Relaxed structures: CaPd2Ga3

In CaPd2Ga3, one Ca atom in 6 was replaced by Y or Ta. All runs used one cell of 36 atoms, in which the atoms and the lattice relaxed.

CaPd2Ga3 (P6/mmm), relaxed in HSE06:
{"group": "P6/mmm", "cell": {"a": 5.421, "c": 4.22}, "sites": [["Ca", "1a", 0, 0, 0], ["Ga", "3g", 0, 0.5, 0.5], ["Pd", "2c", "1/3", "2/3", 0]]}

CaPd2Ga3 (P6/mmm), relaxed in HISS:
{"group": "P6/mmm", "cell": {"a": 5.396, "c": 4.216}, "sites": [["Ca", "1a", 0, 0, 0], ["Ga", "3g", 0, 0.5, 0.5], ["Pd", "2c", "1/3", "2/3", 0]]}

Y substituting for Ca in CaPd2Ga3 (P6/mmm), 1 in 6, relaxed in r2SCAN:
{"group": "R-3m", "cell": {"a": 9.311, "c": 25.312}, "sites": [["Ca", "3b", 0, 0, 0.5], ["Ca", "6c", 0, 0, 0.1664], ["Ca", "6c", 0, 0, 0.3333], ["Ga", "18h", 0.001, 0.5005, 0.9164], ["Ga", "18h", 0.0057, 0.5028, 0.7499], ["Ga", "18h", 0.0057, 0.5029, 0.5832], ["Pd", "18f", 0, 0.3354, 0], ["Pd", "18g", 0, 0.3319, 0.5], ["Y", "3a", 0, 0, 0]]}

Y substituting for Ca in CaPd2Ga3 (P6/mmm), 1 in 6, relaxed in PBEsol:
{"group": "R-3m", "cell": {"a": 9.266, "c": 25.134}, "sites": [["Ca", "3b", 0, 0, 0.5], ["Ca", "6c", 0, 0, 0.1663], ["Ca", "6c", 0, 0, 0.3333], ["Ga", "18h", 0.0004, 0.5002, 0.9165], ["Ga", "18h", 0.0052, 0.5026, 0.5832], ["Ga", "18h", 0.0057, 0.5028, 0.7499], ["Pd", "18f", 0, 0.3349, 0], ["Pd", "18g", 0, 0.3321, 0.5], ["Y", "3a", 0, 0, 0]]}

Y substituting for Ca in CaPd2Ga3 (P6/mmm), 1 in 6, relaxed in HSE06:
{"group": "R-3m", "cell": {"a": 9.367, "c": 25.302}, "sites": [["Ca", "3b", 0, 0, 0.5], ["Ca", "6c", 0, 0, 0.1664], ["Ca", "6c", 0, 0, 0.3333], ["Ga", "18h", 0.0008, 0.5004, 0.9164], ["Ga", "18h", 0.0062, 0.5031, 0.5833], ["Ga", "18h", 0.0068, 0.5034, 0.7499], ["Pd", "18f", 0, 0.3356, 0], ["Pd", "18g", 0, 0.3319, 0.5], ["Y", "3a", 0, 0, 0]]}

Y substituting for Ca in CaPd2Ga3 (P6/mmm), 1 in 6, relaxed in HISS:
{"group": "R-3m", "cell": {"a": 9.328, "c": 25.262}, "sites": [["Ca", "3b", 0, 0, 0.5], ["Ca", "6c", 0, 0, 0.1664], ["Ca", "6c", 0, 0, 0.3333], ["Ga", "18h", 0.0013, 0.5006, 0.9164], ["Ga", "18h", 0.0067, 0.5034, 0.7499], ["Ga", "18h", 0.0068, 0.5034, 0.5833], ["Pd", "18f", 0, 0.3357, 0], ["Pd", "18g", 0, 0.332, 0.5], ["Y", "3a", 0, 0, 0]]}

Ta substituting for Ca in CaPd2Ga3 (P6/mmm), 1 in 6, relaxed in r2SCAN:
{"group": "R3m", "cell": {"a": 9.228, "c": 25.052}, "sites": [["Ca", "3a", 0, 0, 0.1606], ["Ca", "3a", 0, 0, 0.3384], ["Ca", "3a", 0, 0, 0.4966], ["Ca", "3a", 0, 0, 0.6696], ["Ca", "3a", 0, 0, 0.821], ["Ga", "9b", 0.0039, 0.5019, 0.0831], ["Ga", "9b", 0.0134, 0.5067, 0.7521], ["Ga", "9b", 0.1712, 0.3424, 0.75], ["Ga", "9b", 0.1836, 0.3672, 0.2506], ["Ga", "9b", 0.1946, 0.3892, 0.9154], ["Ga", "9b", 0.2186, 0.4371, 0.5882], ["Pd", "18c", 0.0019, 0.3298, 0.9987], ["Pd", "18c", 0.0068, 0.3347, 0.5031], ["Ta", "3a", 0, 0, 0.018]]}

Ta substituting for Ca in CaPd2Ga3 (P6/mmm), 1 in 6, relaxed in PBEsol:
{"group": "R3m", "cell": {"a": 9.019, "c": 25.101}, "sites": [["Ca", "3a", 0, 0, 0.1833], ["Ca", "3a", 0, 0, 0.3232], ["Ca", "3a", 0, 0, 0.5141], ["Ca", "3a", 0, 0, 0.6557], ["Ca", "3a", 0, 0, 0.8486], ["Ga", "9b", 0.0058, 0.5029, 0.5855], ["Ga", "9b", 0.0944, 0.5472, 0.085], ["Ga", "9b", 0.1001, 0.5501, 0.4195], ["Ga", "9b", 0.1101, 0.2202, 0.0821], ["Ga", "9b", 0.1676, 0.3353, 0.2518], ["Ga", "9b", 0.1712, 0.3424, 0.5843], ["Pd", "18c", 0.0014, 0.3366, 0.8298], ["Pd", "18c", 0.0056, 0.337, 0.6727], ["Ta", "3a", 0, 0, 0.9838]]}

Ta substituting for Ca in CaPd2Ga3 (P6/mmm), 1 in 6, relaxed in HSE06:
{"group": "R3m", "cell": {"a": 9.279, "c": 25.048}, "sites": [["Ca", "3a", 0, 0, 0.1607], ["Ca", "3a", 0, 0, 0.3382], ["Ca", "3a", 0, 0, 0.4965], ["Ca", "3a", 0, 0, 0.6694], ["Ca", "3a", 0, 0, 0.8219], ["Ga", "9b", 0.004, 0.502, 0.0836], ["Ga", "9b", 0.0145, 0.5073, 0.7521], ["Ga", "9b", 0.1723, 0.3445, 0.7494], ["Ga", "9b", 0.1839, 0.3677, 0.2502], ["Ga", "9b", 0.1937, 0.3874, 0.9153], ["Ga", "9b", 0.2165, 0.4331, 0.5888], ["Pd", "18c", 0.0008, 0.3369, 0.6657], ["Pd", "18c", 0.0067, 0.3351, 0.5028], ["Ta", "3a", 0, 0, 0.0173]]}

Ta substituting for Ca in CaPd2Ga3 (P6/mmm), 1 in 6, relaxed in HISS:
{"group": "R3m", "cell": {"a": 9.261, "c": 24.984}, "sites": [["Ca", "3a", 0, 0, 0.1793], ["Ca", "3a", 0, 0, 0.3341], ["Ca", "3a", 0, 0, 0.5046], ["Ca", "3a", 0, 0, 0.6654], ["Ca", "3a", 0, 0, 0.8402], ["Ga", "9b", 0.0132, 0.5066, 0.5863], ["Ga", "9b", 0.0223, 0.5111, 0.0855], ["Ga", "9b", 0.0441, 0.5221, 0.4202], ["Ga", "9b", 0.0944, 0.5472, 0.7466], ["Ga", "9b", 0.1684, 0.3368, 0.252], ["Ga", "9b", 0.1745, 0.349, 0.5837], ["Pd", "18c", 0.0001, 0.3357, 0.3363], ["Pd", "18c", 0.0008, 0.3394, 0.8331], ["Ta", "3a", 0, 0, 0.9848]]}
